Computed properties of AuAsCO (P21/m)

AuAsCO was derived from AgNCO (P21/m) by replacing N by As, then replacing Ag by Au.

The geometry is from rVV10 (our DFT code, 420 eV cutoff) under symmetry constraints. Values from the hybrid HSE06+D3(BJ) (our DFT code) and r2SCAN+D3(BJ) (our DFT code) follow a separate relaxation.

Computing times, on virtual CPUs of a shared AMD EPYC server
Method | k-points | One run
rVV10 (our DFT code) | 6×4×4 | 39 s on 1 CPU
r2SCAN+D3(BJ) (our DFT code) | 6×4×4 | 36 s on 1 CPU
TM (VASP) | 6×4×4 | not given
DSH (VASP) | 3×2×2 | not given
HSE06+D3(BJ) (our DFT code) | 4×3×3 | 66 s on 1 CPU
One run is the wall time to compute the 8-atom cell from scratch, at fixed geometry with those k-points, plus any analysis of its bands, orbitals and charges, which differs between methods. One run of DSH (VASP) leaves out the run for its permittivity. Semilocal runs correct the energies, forces and stresses of HSE06+D3(BJ) (our DFT code) for a coarse k-mesh, and a single run's time leaves them out.

The formation energy's elemental references include diamond-cubic C. HSE06+D3(BJ) (our DFT code): In tests on layered crystals, this functional made a layer's own lattice about 1% too small, and put the layers about 3% too close. The HSE06+D3(BJ) k-mesh is coarse, which can put its gap about 0.05 eV off. The geometry comes from the rVV10 functional, which tends to make lattice constants too large, by up to about 3%.

data_AuAsCO
_symmetry_space_group_name_H-M 'P21/m'
_symmetry_Int_Tables_number 11
_cell_length_a 4.648
_cell_length_b 5.907
_cell_length_c 6.519
_cell_angle_alpha 90
_cell_angle_beta 105.9
_cell_angle_gamma 90
loop_
_atom_site_label
_atom_site_fract_x
_atom_site_fract_y
_atom_site_fract_z
C1 0.2409 0.25 0.4206
As1 0.4312 0.25 0.2027
O1 0.14 0.25 0.5654
Au1 0 0 0

Property | rVV10 | HSE06+D3(BJ) | r2SCAN+D3(BJ)
Band gap (eV) | 0.85 | 1.74 | 1.03
Formation energy (eV/atom) | −0.107 | 0.083 | −0.049
Volume per atom (Å³) | 21.52 | 20.62 | 20.97
Mean static permittivity | n/a | n/a | 6.2
Bulk modulus (GPa) | 14 | 13 | 13

In rVV10 the gap is indirect; the conduction edge is mainly C p and O p. Local-orbital LDA in the program SIESTA disagrees on the band gap, giving 0.04 eV. The hybrid DSH in the program VASP disagrees on the band gap, giving 2.46 eV.

At 0 K, rVV10 finds no imaginary vibration at the zone centre.